Tetragonal Li2Au2Ni from first principles

This crystal was derived from Au4Cu (I4/mmm) by replacing Cu by Ni, then making a 1 + 1 superlattice of Au and Li (100) planes.

How was it computed?
VASP relaxed the cell in PBEsol, with PBE PAW potentials (Li_sv, Ni, Au), a 520 eV cutoff, Gaussian smearing of 0.1 eV. That geometry also served for r2SCAN (VASP). A copy was also relaxed with the machine-learned potential SevenNet-l3i5.

Computing times, on virtual CPUs of a shared Intel Xeon server
Method | k-points | One run
PBEsol (VASP) | 10×10×2 | 3.8 min on 1 CPU
r2SCAN (VASP) | 10×10×2 | 8.1 min on 2 CPUs
SevenNet-l3i5 | n/a | under 1 s on 1 CPU
One run is the wall time to compute the 10-atom cell from scratch, at fixed geometry with those k-points, plus any analysis of its bands, orbitals and charges, which differs between methods.

The properties listed below are for a state with no moment on Ni. The density of states is a broadened average over interpolated bands, and can be 20% or more from the value at the Fermi level itself. A review of the runs doubts the density of states, as the average over energy may be far from the value at the Fermi level itself, and can even change the other way. A review of the runs doubts the density of states from PBEsol (VASP) and r2SCAN (VASP), as the k-mesh, or the interpolation on it, may be too coarse.

Where are the atoms?
The crystal is tetragonal (P4/mmm). Its primitive cell in POSCAR format:
Li2Au2Ni
1.0
0 0 -2.7516
0 -2.7516 0
-18.1807 0 0
Ni Li Au
2 4 4
Direct
0 0 0
0.5 0.5 0.5
0 0 0.2036
0 0 0.7964
0 0 0.4118
0 0 0.5882
0.5 0.5 0.6905
0.5 0.5 0.3095
0.5 0.5 0.9012
0.5 0.5 0.0988

What is known of its stability?
At 0 K, SevenNet-l3i5 finds a vibration that is very soft or unstable.

What does the calculation predict?
Property | Method and value
Formation energy (eV/atom) | PBEsol gives −0.241, SevenNet-l3i5 gives −0.228
Volume per atom (Å³) | PBEsol gives 13.77, SevenNet-l3i5 gives 14.54
Bulk modulus (GPa) | SevenNet-l3i5 gives 68
Density of states within 0.4 eV of E_F (states/eV per atom) | PBEsol gives 0.56, r2SCAN gives 0.51

It has no band gap in PBEsol. With 13×13×3 k-points in place of 10×10×2, PBEsol gives a density of states within 0.4 eV of E_F of 0.62 states/eV per atom.